Relaxed structures: SnGeSi2O8

In SnGeSi2O8, one Si atom in 4 (site 2 of 2) was replaced by B or Al. All runs used one cell of 24 atoms, in which the atoms and the lattice relaxed.

SnGeSi2O8 (P1), relaxed in r2SCAN (VASP):
24
Lattice="-5.0041 -4.9843 0.004 5.0324 -5.0181 0.0024 -0.0162 4.9945 7.2312" pbc="T T T"
O -2.654 -6.687 0.799
O 2.364 -6.704 0.798
Ge -2.875 -3.406 1.033
Ge 2.143 -3.423 1.032
O -4.544 -3.762 1.392
O 0.474 -3.779 1.391
O -1.938 -3.957 2.391
O 3.08 -3.974 2.39
Si -0.364 -4.109 2.744
Si -0.379 0.893 2.741
O -0.103 -5.623 3.23
O -0.117 -0.621 3.227
O 0.036 -3.121 3.958
O 0.022 1.881 3.955
Si -4.637 -1.59 4.406
Si 0.382 -1.607 4.405
O 1.98 -1.458 4.636
O -3.038 -1.441 4.637
O -0.296 -1.252 5.843
O 4.722 -1.269 5.842
Sn -2.165 -0.958 6.297
Sn 2.854 -0.975 6.297
O -2.425 0.94 6.704
O 2.593 0.924 6.703

B substituting for Si (site 2 of 2) in SnGeSi2O8 (P1), 1 in 4, spin-polarized, relaxed in r2SCAN (VASP):
24
Lattice="-4.7776 -4.8819 0.0314 4.8138 -4.9245 0.0282 -0.0218 4.8582 7.1209" pbc="T T T"
O 2.044 -1.647 0.782
O 2.588 -6.571 0.871
Ge -2.728 -3.315 1.03
Ge 2.032 -3.368 1.061
O 0.397 -3.903 1.338
O 0.4 -8.405 1.482
O -1.944 -4.018 2.417
O 2.864 -3.834 2.525
Si -0.366 -4.155 2.752
Si -0.362 0.957 2.804
O -0.032 -0.555 3.23
O -0.118 -5.655 3.281
O 0.07 -3.096 3.885
O -0.003 1.92 4.075
O -2.936 -1.572 4.213
B 0.393 -6.507 4.282
Si 0.351 -1.592 4.421
O 1.937 -1.46 4.726
O -4.691 -1.124 5.663
O -0.499 -1.291 5.764
Sn -2.413 -1.016 6.125
Sn 3.019 -0.976 6.243
O -2.461 0.9 6.549
O 2.631 0.905 6.647

B substituting for Si (site 2 of 2) in SnGeSi2O8 (P1), 1 in 4, spin-polarized, relaxed in PBEsol (VASP):
24
Lattice="-4.8362 -4.9108 0.0229 4.8389 -4.9205 0.0239 -0.0021 4.8803 7.1902" pbc="T T T"
O 2.063 -1.653 0.761
O 2.592 -6.6 0.875
Ge -2.754 -3.354 1.036
Ge 2.049 -3.379 1.041
O 0.406 -3.901 1.345
O 0.395 -8.406 1.493
O -1.951 -4.056 2.425
O 2.884 -3.832 2.512
Si -0.361 -4.145 2.766
Si -0.362 0.989 2.824
O -0.091 -5.652 3.304
O -0.015 -0.526 3.265
O 0.05 -3.076 3.906
O -0.056 1.957 4.109
B 0.386 -6.512 4.345
O -2.987 -1.586 4.306
Si 0.341 -1.574 4.466
O 1.941 -1.468 4.763
O 0.06 3.779 5.687
O -0.501 -1.277 5.82
Sn -2.431 -1.022 6.161
Sn 3.016 -0.998 6.298
O -2.481 0.897 6.614
O 2.653 0.896 6.699

Al substituting for Si (site 2 of 2) in SnGeSi2O8 (P1), 1 in 4, spin-polarized, relaxed in r2SCAN (VASP):
24
Lattice="-5.0311 -5.167 0.0174 4.9886 -5.132 -0.0555 -0.0329 5.1741 7.2692" pbc="T T T"
O 2.192 -6.963 0.731
O -2.563 -6.979 0.779
Ge -2.941 -3.551 1.021
Ge 2.09 -3.507 0.959
O -4.587 -4.002 1.363
O 0.411 -3.683 1.399
O 3.014 -4.204 2.263
O -1.982 -4.017 2.413
Si -0.396 -4.089 2.748
Si -0.398 0.867 2.711
O -0.081 -5.608 3.182
O -0.089 -0.631 3.227
O -0.082 1.916 3.875
O -0.029 -3.115 3.983
Al 0.244 -6.807 4.394
Si 0.37 -1.608 4.428
O -2.998 -1.509 4.655
O 1.967 -1.501 4.675
O -0.308 -1.23 5.858
O -0.316 3.905 6.011
Sn -2.173 -0.956 6.349
Sn 2.808 -0.957 6.353
O 2.393 0.935 6.679
O -2.44 0.927 6.773

Al substituting for Si (site 2 of 2) in SnGeSi2O8 (P1), 1 in 4, spin-polarized, relaxed in PBEsol (VASP):
24
Lattice="-5.0557 -5.1947 0.017 5.0469 -5.1925 -0.0222 -0.0251 5.195 7.3489" pbc="T T T"
O 2.237 -7.073 0.749
O -2.526 -7.078 0.808
Ge -2.925 -3.608 1.019
Ge 2.148 -3.583 0.992
O -4.575 -4.052 1.38
O 0.465 -3.732 1.44
O 3.084 -4.274 2.301
O -1.964 -4.041 2.423
Si -0.379 0.9 2.735
Si -0.373 -4.114 2.788
O -0.057 -5.617 3.272
O -0.065 -0.579 3.323
O -0.095 1.998 3.871
O -0.053 -3.094 4.012
Al 0.298 -6.822 4.473
Si 0.365 -1.602 4.507
O 1.977 -1.539 4.747
O -3.01 -1.552 4.76
O -0.296 -1.251 5.958
O -0.353 3.921 6.063
Sn -2.18 -1.029 6.439
Sn 2.821 -1.03 6.44
O 2.432 0.868 6.789
O -2.43 0.869 6.857
